Computed properties of Hf2Ni3Cu3 (R32)

This crystal was modelled from Ti2Ni3Cu3 (R32) by replacing Ti by Hf.

How was it computed?
Structure relaxed by r2SCAN in the program VASP. Also run on that structure: the hybrid HSE06 (VASP) and RPA@r2SCAN (VASP). Relaxed separately: the machine-learned potential MACE-MPA-0.

Computing times, on virtual CPUs of a shared Intel Xeon server
Method | k-points | One run
r2SCAN (VASP) | 9×9×9 | not given
r2SCAN (GPAW) | 9×9×9 | 4.9 min on 8 CPUs
TPSS (VASP) | 9×9×9 | not given
SCAN+rVV10 (VASP) | 9×9×9 | not given
HSE06 (VASP) | 8×8×8 | not given
RPA@r2SCAN (VASP) | n/a | not given
MACE-MPA-0 | n/a | under 1 s on 1 CPU
One run is the wall time to compute the 8-atom cell from scratch, at fixed geometry with those k-points, plus any analysis of its bands, orbitals and charges, which differs between methods. HSE06 (VASP) takes its exact exchange from every second k-point along each axis. The RPA's time for a cell covers about twenty starts of its program, on the primitive cell and several k-meshes, which count as one run.

The properties listed below are for a state with no moment on Ni. The RPA's numerical error is about 5 meV per atom in a crystal with a clear gap and 15 in one without, or at times three times that, so it doesn't resolve smaller differences. Its formation energies count from magnetic elements whose own energies can be 0.1 to 0.2 eV per atom off. HSE06 tends to make a metal's bands too wide and its moments too large, so a GGA is often nearer to measurement. The density of states is a broadened average over interpolated bands, and can be 20% or more from the value at the Fermi level itself.

Where are the atoms?
{"space_group": "R32 (No. 155, hexagonal axes)", "abc_angstrom": [7.034, 7.034, 7.477], "angles": [90, 90, 120], "sites": [["Hf", "6c", 0, 0, 0.2215], ["Ni", "9d", 0, 0.3019, 0], ["Cu", "9e", 0, 0.7463, 0.5]]}

What does the calculation predict?
Property | Method and value
Formation energy (eV/atom) | r2SCAN gives −0.323, RPA@r2SCAN gives −0.302, MACE-MPA-0 gives −0.325
Volume per atom (Å³) | r2SCAN gives 13.35, MACE-MPA-0 gives 13.84
Bulk modulus (GPa) | MACE-MPA-0 gives 150
Density of states at E_F (states/eV per atom) | r2SCAN gives 0.43, HSE06 gives 0.30

It has no band gap in r2SCAN. It has none in HSE06 either.

What is known of its stability?
At 0 K, MACE-MPA-0 finds a vibration that is very soft or unstable.